Relaxed structures: GaB4As5

Films of GaB4As5 with (100) faces were cut to different thicknesses. Each has the bulk's composition, and bare surfaces. Indices refer to the conventional cell of the ordered crystal (Imm2). On the cubic axes of the simpler crystal in which B and Ga aren't told apart, (100) is of the type {110}. The in-plane lattice was held at the bulk's, and all atoms relaxed.

GaB4As5 (Imm2), relaxed in PBEsol (GPAW):
{"group": "Imm2", "cell": {"a": 3.48, "b": 17.577, "c": 4.969}, "sites": [["As", "2a", 0, 0, 0.8152], ["As", "4d", 0, 0.2, 0.7378], ["As", "4d", 0, 0.3859, 0.7342], ["B", "4d", 0, 0.1067, 0.0005], ["B", "4d", 0, 0.2943, 0.9959], ["Ga", "2b", 0, 0.5, 0.998]]}

The (100) surface of GaB4As5 (Imm2), 3.5 Å film, relaxed in r2SCAN (our DFT code):
20
Lattice="17.5752 0 0 0 4.9761 0 0 0 14.7366" pbc="T T F"
As 6.752 3.636 6.08
As 10.823 3.636 6.08
As 0 3.234 6.489
As 3.392 3.616 6.631
As 14.183 3.616 6.631
Ga 8.788 2.626 6.824
B 5.177 2.748 7.014
B 12.399 2.748 7.014
B 7.038 0.134 7.375
B 10.537 0.134 7.375
B 1.75 2.622 7.362
B 15.825 2.622 7.362
B 3.611 0.26 7.723
B 13.964 0.26 7.723
Ga 0 0.138 7.912
As 5.396 1.127 8.106
As 12.179 1.127 8.106
As 8.788 0.746 8.248
As 2.036 1.148 8.656
As 15.54 1.148 8.656

The (100) surface of GaB4As5 (Imm2), 3.5 Å film, relaxed in PBEsol (GPAW):
20
Lattice="17.5785 0 0 0 4.9683 0 0 0 14.7366" pbc="T T F"
As 6.739 3.632 6.05
As 10.84 3.632 6.05
As 0 3.199 6.477
As 3.381 3.613 6.638
As 14.198 3.613 6.638
Ga 8.789 2.625 6.83
B 5.174 2.756 7.015
B 12.405 2.756 7.015
B 7.045 0.132 7.356
B 10.534 0.132 7.356
B 1.745 2.616 7.38
B 15.834 2.616 7.38
B 3.616 0.272 7.721
B 13.963 0.272 7.721
Ga 0 0.141 7.907
As 5.408 1.128 8.098
As 12.17 1.128 8.098
As 8.789 0.715 8.26
As 2.051 1.147 8.687
As 15.528 1.147 8.687

The (100) surface of GaB4As5 (Imm2), 5.2 Å film, relaxed in r2SCAN (our DFT code):
30
Lattice="17.5752 0 0 0 4.9761 0 0 0 16.4728" pbc="T T F"
As 0 3.379 6.054
As 6.702 3.866 6.307
As 10.873 3.866 6.307
As 3.406 3.738 6.399
As 14.17 3.738 6.399
Ga 8.788 2.665 6.649
B 1.711 2.632 6.87
B 15.864 2.632 6.87
B 5.111 2.726 6.89
B 12.464 2.726 6.89
As 8.788 0.832 8.236
As 1.871 1.142 8.236
As 15.704 1.142 8.236
As 5.242 1.17 8.236
As 12.333 1.17 8.236
Ga 0 4.556 8.236
B 6.918 4.802 8.236
B 10.658 4.802 8.236
B 3.565 4.882 8.236
B 14.01 4.882 8.236
B 1.711 2.632 9.603
B 15.864 2.632 9.603
B 5.111 2.726 9.583
B 12.464 2.726 9.583
Ga 8.788 2.665 9.824
As 3.406 3.738 10.073
As 14.17 3.738 10.073
As 6.702 3.866 10.165
As 10.873 3.866 10.165
As 0 3.379 10.419

The (100) surface of GaB4As5 (Imm2), 5.2 Å film, relaxed in PBEsol (GPAW):
30
Lattice="17.5785 0 0 0 4.9683 0 0 0 16.4728" pbc="T T F"
As 0 3.358 6.023
As 6.674 3.89 6.308
As 10.904 3.89 6.308
As 3.394 3.73 6.399
As 14.185 3.73 6.399
Ga 8.789 2.692 6.658
B 1.694 2.636 6.902
B 15.884 2.636 6.902
B 5.098 2.73 6.912
B 12.481 2.73 6.912
As 8.789 0.82 8.236
As 1.873 1.126 8.236
As 15.706 1.126 8.236
As 5.238 1.161 8.236
As 12.34 1.161 8.236
Ga 0 4.465 8.237
B 3.572 4.85 8.236
B 6.915 4.786 8.236
B 10.664 4.786 8.236
B 14.007 4.85 8.236
B 1.694 2.636 9.571
B 15.884 2.636 9.571
B 5.098 2.73 9.56
B 12.481 2.73 9.56
Ga 8.789 2.692 9.815
As 3.394 3.731 10.074
As 14.185 3.731 10.074
As 6.674 3.89 10.165
As 10.904 3.89 10.165
As 0 3.357 10.45

The (100) surface of GaB4As5 (Imm2), 6.9 Å film, relaxed in r2SCAN (our DFT code):
40
Lattice="17.5752 0 0 0 4.9761 0 0 0 18.2089" pbc="T T F"
As 0 3.381 6.168
As 6.663 3.846 6.215
As 10.912 3.846 6.215
As 3.394 3.77 6.493
As 14.182 3.77 6.493
Ga 8.788 2.728 6.558
B 5.109 2.728 6.905
B 12.467 2.728 6.905
B 1.727 2.673 6.999
B 15.848 2.673 6.999
As 8.788 0.861 8.018
B 6.937 4.862 8.069
B 10.638 4.862 8.069
As 5.268 1.197 8.215
As 12.307 1.197 8.215
Ga 0 4.749 8.214
B 3.571 4.96 8.269
B 14.004 4.96 8.269
As 1.91 1.214 8.372
As 15.665 1.214 8.372
As 6.877 3.702 9.837
As 10.698 3.702 9.837
B 5.216 2.472 9.94
B 12.359 2.472 9.94
Ga 8.788 2.261 9.995
As 3.52 3.685 9.994
As 14.055 3.685 9.994
B 1.851 2.374 10.14
B 15.725 2.374 10.14
As 0 3.349 10.191
B 7.06 0.185 11.21
B 10.515 0.185 11.21
B 3.679 0.24 11.303
B 13.896 0.24 11.303
Ga 0 0.24 11.651
As 5.394 1.281 11.716
As 12.181 1.281 11.716
As 8.788 0.893 12.041
As 2.125 1.358 11.994
As 15.451 1.358 11.994

The (100) surface of GaB4As5 (Imm2), 6.9 Å film, relaxed in PBEsol (GPAW):
40
Lattice="17.5785 0 0 0 4.9683 0 0 0 18.2089" pbc="T T F"
As 0 3.358 6.13
As 6.632 3.855 6.201
As 10.947 3.855 6.201
As 3.383 3.775 6.507
As 14.195 3.775 6.507
Ga 8.789 2.756 6.566
B 5.098 2.726 6.92
B 12.48 2.726 6.92
B 1.712 2.681 7.015
B 15.867 2.681 7.015
As 8.789 0.833 7.993
B 6.931 4.842 8.059
B 10.647 4.842 8.059
As 5.27 1.192 8.22
As 12.308 1.192 8.22
Ga 0 4.7 8.213
B 3.575 4.951 8.277
B 14.004 4.951 8.277
As 1.912 1.215 8.384
As 15.666 1.215 8.384
As 6.877 3.699 9.825
As 10.702 3.699 9.825
B 5.215 2.467 9.932
B 12.364 2.467 9.932
Ga 8.789 2.216 9.995
As 3.519 3.676 9.988
As 14.059 3.676 9.988
B 1.858 2.357 10.15
B 15.721 2.357 10.15
As 0 3.317 10.215
B 7.078 0.197 11.194
B 10.501 0.197 11.194
B 3.691 0.242 11.289
B 13.888 0.242 11.289
Ga 0 0.272 11.642
As 5.406 1.291 11.702
As 12.173 1.291 11.702
As 2.158 1.371 12.008
As 15.421 1.371 12.008
As 8.789 0.873 12.079
